AgFeCrF6 (P42nm)

The starting structure is that of LiMnVF6 (P42nm), with Mn replaced by Cr, V replaced by Fe, and Li replaced by Ag.

Method
VASP relaxed the atoms and the lattice in PBE+U, with PBE PAW potentials (F, Cr_pv, Fe_pv, Ag), a 520 eV cutoff, Gaussian smearing of 0.05 eV, U = 3.7 eV on Cr d, U = 5.3 eV on Fe d and 5×5×2 k-points along the computed cell's own vectors. r2SCAN was run once at that geometry, with no U, from the same starting spins. Its potential for Cr has the 3p shell in the core. The spins are collinear and spin–orbit coupling is left out, so no moment has an orbital part. An atom's moment is the part within a sphere round it, so the atoms' moments needn't add up to the cell's. In a test, such moments on V to Ni lay typically 0.2 to 0.4 μB from measured ordered moments. In a test, a search of spin orders like the one below ended with antiparallel spins for three in four known antiferromagnets, and with parallel ones for seven in eight ferromagnets.

Computing times, on virtual CPUs of a shared Intel Xeon server
Method | k-points | Work | Runs | Total CPU time
PBE+U (VASP) | 5×5×2 | 1 cell of 18 atoms, relaxed | 5 | 75 min
r2SCAN (VASP) | 5×5×2 | 1 cell of 18 atoms, fixed geometry | 1 | 56 min
A total includes any relaxation, mostly from another method's geometry, and further runs for band edges, spin states, other properties or references, whose cells and meshes can differ.

The PBE+U formation energy is against the pure elements, each relaxed by the same method but with no U on Cr or Fe. It includes the fitted corrections of Wang et al. (2021) that the Materials Project uses: −0.462 eV for each F, −1.999 eV for each Cr and −2.256 eV for each Fe. In a test on known compounds, such values lay typically 0.05 eV per atom from measured enthalpies, and over 0.18 in one case of ten. It doesn't show whether the crystal is stable against other compounds.

Results
Property | Method and value
Net spin moment of the 18-atom cell | PBE+U gives 14.00 μB, r2SCAN gives 14.00 μB
Formation energy | PBE+U gives −2.465 eV/atom
Volume | PBE+U gives 13.96 Å³ per atom

In PBE+U the state given has parallel spins, and a gap at the computed k-points. Its spins started with sizes of 4 μB on Cr and 5 μB on Fe. The crystal was first relaxed from a start with parallel spins, and two other patterns of signs were then tried at that geometry. The first state is the one given. The nearest other had antiparallel spins that cancel, and lay 13 meV per atom of Cr or Fe above it. An order that wasn't tried may lie lower. The relaxation kept the symmetry of the atoms and their starting spins. Any distortions of under 0.02 Å were then averaged out.

Structure
The crystal is tetragonal (P42nm). Its 18-atom cell in fractional coordinates:
a, b, c = 5.044, 5.044, 9.874 Å; α, β, γ = 90°, 90°, 90°
F 0.2249 0.7751 0.52
F 0.7751 0.2249 0.52
F 0.7249 0.7249 0.02
F 0.2751 0.2751 0.02
F 0.1693 0.8307 0.8433
F 0.8307 0.1693 0.8433
F 0.6693 0.6693 0.3433
F 0.3307 0.3307 0.3433
F 0.7953 0.2047 0.1345
F 0.2047 0.7953 0.1345
F 0.2953 0.2953 0.6345
F 0.7047 0.7047 0.6345
Cr 0.5 0.5 0.5017
Cr 0 0 0.0017
Fe 0.5 0.5 0.1643
Fe 0 0 0.6643
Ag 0.5 0.5 0.8344
Ag 0 0 0.3344

Spin moments in μB, in the same order of atoms:
PBE+U: 0.01 0.01 0.01 0.01 0.01 0.01 0.01 0.01 0.01 0.01 0.01 0.01 2.95 2.95 3.79 3.79 0.00 0.00
r2SCAN: 0.03 0.03 0.03 0.03 0.03 0.03 0.03 0.03 0.04 0.04 0.04 0.04 2.92 2.92 3.71 3.71 0.00 0.00